Relaxed structures: Y6NbO12

In Y6NbO12, every O atom was replaced by S or Se. Each began in the structure of Y6NbO12, and the atoms and the lattice relaxed within its symmetry.

Y6NbS12 (R-3), unstable to distortion according to a learned potential, relaxed in HSE06:
{"group": "R-3", "cell": {"a": 11.693, "c": 11.212}, "sites": [["Nb", "3a", 0, 0, 0], ["S", "18f", 0.0345, 0.8159, 0.3978], ["S", "18f", 0.0518, 0.8568, 0.8811], ["Y", "18f", 0.0526, 0.7784, 0.6418]]}

Y6NbSe12 (R-3), relaxed in HSE06:
{"group": "R-3", "cell": {"a": 12.229, "c": 11.717}, "sites": [["Nb", "3a", 0, 0, 0], ["Se", "18f", 0.0334, 0.8169, 0.3961], ["Se", "18f", 0.0543, 0.8586, 0.8789], ["Y", "18f", 0.0526, 0.7759, 0.6401]]}
